Relaxed structures: Lu2TaNbO8

In Lu2TaNbO8, one Lu atom in 4 (site 2 of 2) was replaced by Sc, Ti or Zr. All runs used one cell of 24 atoms, in which the atoms and the lattice relaxed.

Sc substituting for Lu (site 2 of 2) in Lu2TaNbO8 (P2), 1 in 4, relaxed in r2SCAN:
24
Lattice="4.5653 0 5.2564 -4.9736 5.6491 -0.0928 -4.9736 -5.6491 -0.0928" pbc="T T T"
Sc -4.974 -1.113 -0.093
Lu -4.974 4.477 -0.093
Nb -2.459 1.764 -0.042
O -6.233 0.582 0.598
O -1.263 0.6 0.787
O -6.422 -2.249 0.938
O -1.45 -2.345 1.108
O -3.667 -3.366 1.439
O -3.666 2.345 1.425
O -3.922 -0.635 1.683
O 1.072 -0.577 1.831
Lu -5.194 1.156 2.437
Ta -2.691 -1.79 2.535
Ta -2.691 3.876 2.535
Lu -0.188 1.156 2.634
O -6.454 -0.577 3.24
O -1.461 -0.635 3.388
O -1.715 -3.366 3.631
O -1.716 2.345 3.646
O -3.932 -2.345 3.963
O 1.04 -2.249 4.133
O -4.119 0.6 4.284
O 0.851 0.582 4.473
Nb -2.923 1.764 5.113

Sc substituting for Lu (site 2 of 2) in Lu2TaNbO8 (P2), 1 in 4, relaxed in PBEsol:
24
Lattice="4.5419 0 5.2086 -4.9753 5.5812 -0.0684 -4.9753 -5.5812 -0.0684" pbc="T T T"
Sc -4.975 -1.124 -0.068
Lu -4.975 4.389 -0.068
Nb -2.458 1.728 -0.028
O -6.239 0.545 0.63
O -1.27 0.561 0.801
O -6.418 -2.247 0.994
O -1.439 -2.348 1.145
O -3.686 -3.302 1.417
O -3.687 2.341 1.4
O -3.935 -0.598 1.685
O 1.064 -0.537 1.808
Lu -5.212 1.18 2.448
Ta -2.704 -1.754 2.536
Ta -2.704 3.844 2.536
Lu -0.197 1.18 2.624
O -6.472 -0.537 3.264
O -1.474 -0.598 3.386
O -1.723 -3.302 3.655
O -1.722 2.341 3.671
O -3.97 -2.348 3.926
O 1.009 -2.247 4.078
O -4.139 0.561 4.27
O 0.831 0.545 4.441
Nb -2.951 1.728 5.1

Sc substituting for Lu (site 2 of 2) in Lu2TaNbO8 (P2), 1 in 4, relaxed in HSE06:
24
Lattice="4.5665 0 5.2755 -4.9599 5.6939 -0.1063 -4.9599 -5.6939 -0.1063" pbc="T T T"
Sc -4.96 -1.096 -0.106
Lu -4.96 4.547 -0.106
Nb -2.453 1.804 -0.049
O -6.216 0.619 0.559
O -1.259 0.645 0.768
O -6.418 -2.246 0.887
O -1.459 -2.345 1.072
O -3.634 2.345 1.445
O -3.636 -3.415 1.459
O -3.911 -0.677 1.683
O 1.067 -0.613 1.853
Lu -5.171 1.13 2.423
Ta -2.677 -1.829 2.531
Ta -2.677 3.885 2.531
Lu -0.182 1.13 2.64
O -6.421 -0.613 3.21
O -1.442 -0.677 3.379
O -1.717 -3.415 3.604
O -1.719 2.345 3.617
O -3.894 -2.345 3.991
O 1.065 -2.246 4.176
O -4.094 0.645 4.295
O 0.863 0.619 4.504
Nb -2.901 1.804 5.112

Ti substituting for Lu (site 2 of 2) in Lu2TaNbO8 (P2), 1 in 4, spin-polarized, relaxed in r2SCAN:
24
Lattice="4.5715 0 5.3106 -4.9191 5.7129 -0.1454 -4.9191 -5.7129 -0.1454" pbc="T T T"
Ti -4.919 -1.038 -0.145
Nb -2.413 1.815 -0.069
Lu -4.919 4.598 -0.145
O -6.151 0.6 0.466
O -6.334 -2.17 0.777
O -1.224 0.666 0.795
O -1.426 -2.359 1.033
O -3.592 -3.473 1.473
O -3.573 2.357 1.454
O -3.883 -0.727 1.651
O 1.074 -0.61 1.853
Lu -5.104 1.092 2.335
Ta -2.633 -1.855 2.51
Ta -2.633 3.91 2.51
Lu -0.163 1.092 2.685
O -6.341 -0.61 3.167
O -1.384 -0.727 3.369
O -1.674 -3.473 3.547
O -1.694 2.357 3.566
O -3.841 -2.359 3.987
O 1.067 -2.17 4.242
O -4.042 0.666 4.225
O 0.885 0.6 4.554
Nb -2.854 1.815 5.089

Ti substituting for Lu (site 2 of 2) in Lu2TaNbO8 (P2), 1 in 4, spin-polarized, relaxed in PBEsol:
24
Lattice="4.5495 0 5.2815 -4.8998 5.692 -0.1408 -4.8998 -5.692 -0.1408" pbc="T T T"
Ti -4.9 -1.015 -0.141
Nb -2.395 1.815 -0.062
Lu -4.9 4.588 -0.141
O -6.12 0.579 0.438
O -6.298 -2.158 0.769
O -1.212 0.659 0.808
O -1.416 -2.357 1.028
O -3.564 2.356 1.45
O -3.58 -3.459 1.478
O -3.891 -0.734 1.628
O 1.068 -0.596 1.844
Lu -5.096 1.09 2.311
Ta -2.625 -1.851 2.5
Ta -2.625 3.892 2.5
Lu -0.154 1.09 2.689
O -6.318 -0.596 3.156
O -1.359 -0.734 3.372
O -1.67 -3.459 3.522
O -1.686 2.356 3.55
O -3.834 -2.357 3.971
O 1.048 -2.158 4.231
O -4.038 0.659 4.192
O 0.87 0.579 4.562
Nb -2.855 1.815 5.062

Ti substituting for Lu (site 2 of 2) in Lu2TaNbO8 (P2), 1 in 4, spin-polarized, relaxed in HSE06:
24
Lattice="4.5688 0 5.3117 -4.9198 5.7192 -0.1423 -4.9198 -5.7192 -0.1423" pbc="T T T"
Ti -4.92 -1.035 -0.142
Nb -2.416 1.829 -0.068
Lu -4.92 4.608 -0.142
O -6.157 0.619 0.466
O -6.349 -2.173 0.777
O -1.233 0.683 0.781
O -1.434 -2.36 1.031
O -3.583 -3.482 1.475
O -3.567 2.356 1.457
O -3.88 -0.739 1.658
O 1.069 -0.625 1.864
Lu -5.105 1.087 2.345
Ta -2.635 -1.869 2.514
Ta -2.635 3.905 2.514
Lu -0.166 1.087 2.682
O -6.34 -0.625 3.163
O -1.39 -0.739 3.369
O -1.688 -3.482 3.553
O -1.704 2.356 3.57
O -3.836 -2.36 3.996
O 1.078 -2.173 4.25
O -4.038 0.683 4.246
O 0.886 0.619 4.561
Nb -2.854 1.829 5.095

Zr substituting for Lu (site 2 of 2) in Lu2TaNbO8 (P2), 1 in 4, spin-polarized, relaxed in r2SCAN:
24
Lattice="4.5379 0 5.1845 -5.0551 5.318 0.0035 -5.0551 -5.318 0.0035" pbc="T T T"
Zr -5.055 -1.256 0.004
Nb -2.518 1.524 0.014
Lu -5.055 4.053 0.004
O -6.29 0.356 0.773
O -1.308 0.365 0.869
O -3.905 -2.921 1.163
O -3.829 2.358 1.255
O -1.465 -2.38 1.407
O -6.474 -2.272 1.359
O -3.976 -0.424 1.726
O 1.144 -0.341 1.743
Ta -2.786 -1.601 2.596
Lu -5.323 1.266 2.589
Lu -0.249 1.266 2.602
Ta -2.786 3.744 2.596
O -6.717 -0.341 3.448
O -1.597 -0.424 3.466
O -4.108 -2.38 3.784
O 0.901 -2.272 3.833
O -1.743 2.358 3.936
O -1.668 -2.921 4.029
O -4.264 0.365 4.322
O 0.718 0.356 4.418
Nb -3.055 1.524 5.177

Zr substituting for Lu (site 2 of 2) in Lu2TaNbO8 (P2), 1 in 4, spin-polarized, relaxed in PBEsol:
24
Lattice="4.5075 0 5.1465 -5.0404 5.2957 0.0203 -5.0404 -5.2957 0.0203" pbc="T T T"
Zr -5.04 -1.249 0.02
Nb -2.507 1.531 0.022
Lu -5.04 4.034 0.02
O -6.281 0.346 0.781
O -1.311 0.357 0.862
O -3.901 -2.901 1.174
O -3.826 2.351 1.261
O -1.463 -2.376 1.397
O -6.461 -2.271 1.367
O -3.983 -0.414 1.74
O 1.123 -0.333 1.739
Ta -2.787 -1.601 2.594
Lu -5.317 1.258 2.592
Lu -0.256 1.258 2.595
Ta -2.787 3.721 2.594
O -1.59 -0.414 3.447
O -6.696 -0.333 3.448
O -4.11 -2.376 3.79
O 0.888 -2.271 3.82
O -1.747 2.351 3.926
O -1.672 -2.901 4.013
O -4.262 0.357 4.325
O 0.708 0.346 4.406
Nb -3.066 1.531 5.165
